Relaxed structures: TaW3Se8

In TaW3Se8, every Se atom was replaced by S or Te. Each began in the structure of TaW3Se8, and the atoms and the lattice relaxed within its symmetry.

TaW3Se8 (Imm2), relaxed in r2SCAN+rVV10 (VASP):
{"group": "Imm2", "cell": {"a": 3.342, "b": 26.068, "c": 5.787}, "sites": [["Se", "4d", 0, 0.0654, 0.6642], ["Se", "4d", 0, 0.1868, 0.3333], ["Se", "4d", 0, 0.3132, 0.3332], ["Se", "4d", 0, 0.4371, 0.6698], ["Ta", "2b", 0, 0.5, 0.3242], ["W", "2a", 0, 0, 0.3415], ["W", "4d", 0, 0.25, 0.6666]]}

TaW3Se8 (Imm2), relaxed in LDA (SIESTA):
{"group": "Imm2", "cell": {"a": 3.308, "b": 25.145, "c": 5.729}, "sites": [["Se", "4d", 0, 0.068, 0.335], ["Se", "4d", 0, 0.1833, 0.6666], ["Se", "4d", 0, 0.3166, 0.6668], ["Se", "4d", 0, 0.4336, 0.3311], ["Ta", "2b", 0, 0.5, 0.672], ["W", "2a", 0, 0, 0.662], ["W", "4d", 0, 0.25, 0.3334]]}

TaW3S8 (Imm2), relaxed in LDA (SIESTA):
{"group": "Imm2", "cell": {"a": 3.168, "b": 23.62, "c": 5.491}, "sites": [["S", "4d", 0, 0.0669, 0.6635], ["S", "4d", 0, 0.1842, 0.3336], ["S", "4d", 0, 0.3157, 0.3332], ["S", "4d", 0, 0.4341, 0.6701], ["Ta", "2b", 0, 0.5, 0.3304], ["W", "2a", 0, 0, 0.3353], ["W", "4d", 0, 0.25, 0.6667]]}

TaW3Te8 (Imm2), relaxed in r2SCAN+rVV10 (VASP):
{"group": "Imm2", "cell": {"a": 3.58, "b": 28.232, "c": 6.196}, "sites": [["Ta", "2b", 0, 0.5, 0.3162], ["Te", "4d", 0, 0.0668, 0.6644], ["Te", "4d", 0, 0.1869, 0.3333], ["Te", "4d", 0, 0.3131, 0.3337], ["Te", "4d", 0, 0.438, 0.669], ["W", "2a", 0, 0, 0.3493], ["W", "4d", 0, 0.25, 0.6669]]}

TaW3Te8 (Imm2), relaxed in LDA (SIESTA):
{"group": "Imm2", "cell": {"a": 3.539, "b": 27.085, "c": 6.124}, "sites": [["Ta", "2b", 0, 0.5, 0.3197], ["Te", "4d", 0, 0.0695, 0.6655], ["Te", "4d", 0, 0.1832, 0.3329], ["Te", "4d", 0, 0.3167, 0.3336], ["Te", "4d", 0, 0.4345, 0.6682], ["W", "2a", 0, 0, 0.3463], ["W", "4d", 0, 0.25, 0.6667]]}

TaW3S8 (Imm2), held on the lattice of TaW3Se8, relaxed in rev-vdW-DF2 (VASP):
{"group": "Imm2", "cell": {"a": 3.342, "b": 25.926, "c": 5.787}, "sites": [["S", "4d", 0, 0.0598, 0.3372], ["S", "4d", 0, 0.1912, 0.667], ["S", "4d", 0, 0.3088, 0.667], ["S", "4d", 0, 0.4413, 0.3282], ["Ta", "2b", 0, 0.5, 0.6702], ["W", "2a", 0, 0, 0.6637], ["W", "4d", 0, 0.25, 0.3337]]}

TaW3S8 (Imm2), held on the lattice of TaW3Se8, relaxed in LDA (SIESTA):
{"group": "Imm2", "cell": {"a": 3.308, "b": 25.149, "c": 5.729}, "sites": [["S", "4d", 0, 0.061, 0.3364], ["S", "4d", 0, 0.1898, 0.6673], ["S", "4d", 0, 0.3102, 0.6675], ["S", "4d", 0, 0.44, 0.3283], ["Ta", "2b", 0, 0.5, 0.6695], ["W", "2a", 0, 0, 0.6634], ["W", "4d", 0, 0.25, 0.3341]]}
